Relaxed structures: BiSb5Se3Te6

A uniaxial stress strained a sheet of BiSb5Se3Te6 along a shortest lattice vector. Positive strain is tensile. The atoms and the rest of the lattice relaxed, so that the only stress is the imposed one.

A sheet of BiSb5Se3Te6, relaxed in PBEsol (VASP):
15
Lattice="-2.0871 -10.8646 0 4.1742 0 0 0 0 20.1134" pbc="T T F"
Te 2.087 -8.446 6.523
Te 0 -4.826 6.525
Te 2.087 -1.206 6.505
Sb 2.087 -3.607 8.248
Sb 0 -0.002 8.235
Sb 0 -7.24 8.259
Se 0 -9.667 10.001
Se 2.087 -6.023 10.013
Se 0 -2.411 10.017
Bi 2.087 -8.444 11.845
Sb 0 -4.823 11.794
Sb 2.087 -1.229 11.796
Te 2.087 -3.62 13.52
Te 0 -7.148 13.612
Te 0 -0.091 13.567

A sheet of BiSb5Se3Te6, -1.5% uniaxial strain along a shortest lattice vector, relaxed in PBEsol (VASP):
15
Lattice="-2.0558 -10.9031 0 4.1116 0 0 0 0 20.1134" pbc="T T F"
Te 2.056 -8.508 6.502
Te 0 -4.875 6.504
Te 2.056 -1.242 6.484
Sb 0 -7.283 8.248
Sb 2.056 -3.637 8.237
Sb 0 -0.02 8.224
Se 0 -9.702 10
Se 2.056 -6.044 10.014
Se 0 -2.42 10.017
Sb 0 -4.822 11.805
Sb 2.056 -1.215 11.807
Bi 2.056 -8.457 11.857
Te 2.056 -3.601 13.54
Te 0 -7.14 13.634
Te 0 -0.06 13.588

A sheet of BiSb5Se3Te6, -0.75% uniaxial strain along a shortest lattice vector, relaxed in PBEsol (VASP):
15
Lattice="-2.0715 -10.8836 0 4.1429 0 0 0 0 20.1134" pbc="T T F"
Te 2.071 -8.477 6.513
Te 0 -4.851 6.514
Te 2.071 -1.224 6.495
Sb 2.071 -3.622 8.242
Sb 0 -0.01 8.229
Sb 0 -7.261 8.254
Se 0 -9.684 10.001
Se 2.071 -6.033 10.013
Se 0 -2.415 10.017
Sb 0 -4.822 11.799
Sb 2.071 -1.222 11.802
Bi 2.071 -8.451 11.851
Te 2.071 -3.611 13.53
Te 0 -7.144 13.623
Te 0 -0.075 13.578

A sheet of BiSb5Se3Te6, +0.75% uniaxial strain along a shortest lattice vector, relaxed in PBEsol (VASP):
15
Lattice="-2.1028 -10.8457 0 4.2056 0 0 0 0 20.1134" pbc="T T F"
Te 2.103 -8.416 6.534
Te 0 -4.802 6.536
Te 2.103 -1.188 6.516
Sb 2.103 -10.839 8.241
Sb 0 -7.218 8.265
Sb 2.103 -3.591 8.254
Se 0 -9.65 10.001
Se 2.103 -6.012 10.013
Se 0 -2.407 10.017
Bi 2.103 -8.438 11.839
Sb 0 -4.823 11.788
Sb 2.103 -1.236 11.791
Te 2.103 -3.63 13.509
Te 0 -7.152 13.601
Te 0 -0.106 13.556

A sheet of BiSb5Se3Te6, +1.5% uniaxial strain along a shortest lattice vector, relaxed in PBEsol (VASP):
15
Lattice="-2.1184 -10.8254 0 4.2369 0 0 0 0 20.1134" pbc="T T F"
Te 2.118 -8.385 6.544
Te 0 -4.778 6.546
Te 2.118 -1.17 6.526
Sb 2.118 -10.81 8.246
Sb 0 -7.196 8.27
Sb 2.118 -3.576 8.259
Se 0 -9.632 10.001
Se 2.118 -6 10.013
Se 0 -2.402 10.017
Bi 2.118 -8.431 11.833
Sb 0 -4.823 11.784
Sb 2.118 -1.242 11.786
Te 2.118 -3.639 13.499
Te 0 -0.122 13.545
Te 0 -7.155 13.591

A sheet of BiSb5Se3Te6, +1.5% uniaxial strain along a shortest lattice vector, other dimensions held, relaxed in PBEsol (VASP):
15
Lattice="-2.1184 -10.8649 0 4.2369 0 0 0 0 20.1134" pbc="T T F"
Te 2.118 -1.18 6.534
Te 2.118 -8.422 6.551
Te 0 -4.802 6.552
Sb 2.118 -10.852 8.251
Sb 0 -7.226 8.274
Sb 2.118 -3.593 8.263
Se 0 -9.667 10.002
Se 2.118 -6.023 10.013
Se 0 -2.411 10.016
Bi 2.118 -8.458 11.829
Sb 0 -4.837 11.78
Sb 2.118 -1.244 11.782
Te 2.118 -3.646 13.492
Te 0 -0.117 13.538
Te 0 -7.174 13.584
